Relaxed structures: LiFe6Ge4

Films of LiFe6Ge4 were cut with (0001) or (10-11) faces. Each has the bulk's composition, and bare surfaces. The in-plane lattice was held at the bulk's, and all atoms relaxed.

The (10-11) surface of LiFe6Ge4 (R-3m), 8.4 Å film, spin-polarized, not the ground state, relaxed in PBEsol:
22
Lattice="4.943 0 0 -2.4715 6.5089 0 0 0 20.5199" pbc="T T F"
Li 0 6.363 6.086
Ge 0 0.142 6.933
Fe 1.33 2.073 7.284
Fe 3.613 2.073 7.284
Ge 0 4.059 7.332
Fe 2.471 4.288 7.437
Ge 2.471 1.068 9.125
Fe 0 1.247 9.141
Fe -1.236 3.359 9.395
Fe 1.236 3.359 9.395
Ge 2.471 5.404 9.597
Ge 0 4.798 10.923
Fe 1.236 0.335 11.125
Fe 3.707 0.335 11.125
Fe 0 2.446 11.379
Ge 2.471 2.625 11.395
Fe 0 5.915 13.083
Fe 1.33 1.621 13.236
Fe 3.613 1.621 13.236
Ge 2.471 6.144 13.188
Ge 0 3.552 13.587
Li 2.471 3.84 14.434
